Crystal record: In4Al3GaS2Se6 (P3m1)

In4Al3GaS2Se6 was built from In2Ga2SSe3 (P3m1; itself made from GaSe by substitution) by replacing 75% of the Ga by Al in an ordered pattern. Its cell repeats the parent's along one axis only, so it is a superlattice, whose gap and energy can be far from those of a well-mixed alloy.

Method
We optimised the atoms and lattice with plane-wave PBE+D3(BJ), keeping the symmetry. We then ran the hybrid B3LYP on the result. For comparison we relaxed it with the machine-learned potential PET-OMat-S+D3(BJ).

Computing times, on virtual CPUs of a shared Intel Xeon (Granite Rapids) server
Method | k-points | One run
PBE+D3(BJ) | 8×8×1 | 3.4 min on 1 CPU
B3LYP | 4×4×1 | 6.6 min on 2 CPUs
PET-OMat-S+D3(BJ) | n/a | under 1 s on 1 CPU
One run is the wall time to compute the 16-atom cell from scratch, at fixed geometry with those k-points, plus any analysis of its bands, orbitals and charges, which differs between methods.

The formation energy's elemental references include the S8 molecule.

Structure
The crystal is trigonal, P3m1 (No. 156), with a = 3.826 Å, c = 32.644 Å. Its sites are S 1b (1/3, 2/3, 0.0510), 1b (1/3, 2/3, 0.5517); Al 1a (0, 0, 0.0788), 1a (0, 0, 0.5795), 1b (1/3, 2/3, 0.3334); Ga 1b (1/3, 2/3, 0.8340); Se 1a (0, 0, 0.2993), 1a (0, 0, 0.7988), 1b (1/3, 2/3, 0.2035), 1b (1/3, 2/3, 0.7042), 1a (0, 0, 0.4581), 1a (0, 0, 0.9574); In 1b (1/3, 2/3, 0.4149), 1b (1/3, 2/3, 0.9143), 1a (0, 0, 0.1602), 1a (0, 0, 0.6609).

Properties
Property | PBE+D3(BJ) | B3LYP | PET-OMat-S+D3(BJ)
Band gap (eV) | 0.96 | 2.08 | n/a
Formation energy (eV/atom) | −0.577 | n/a | −0.578
Volume per atom (Å³) | 25.87 | n/a | 25.81
Bulk modulus (GPa) | n/a | n/a | 33

In PBE+D3(BJ) the gap is direct in this ordered cell.

Stability
At 0 K, PET-OMat-S+D3(BJ) finds no imaginary vibration in a supercell of 64 atoms.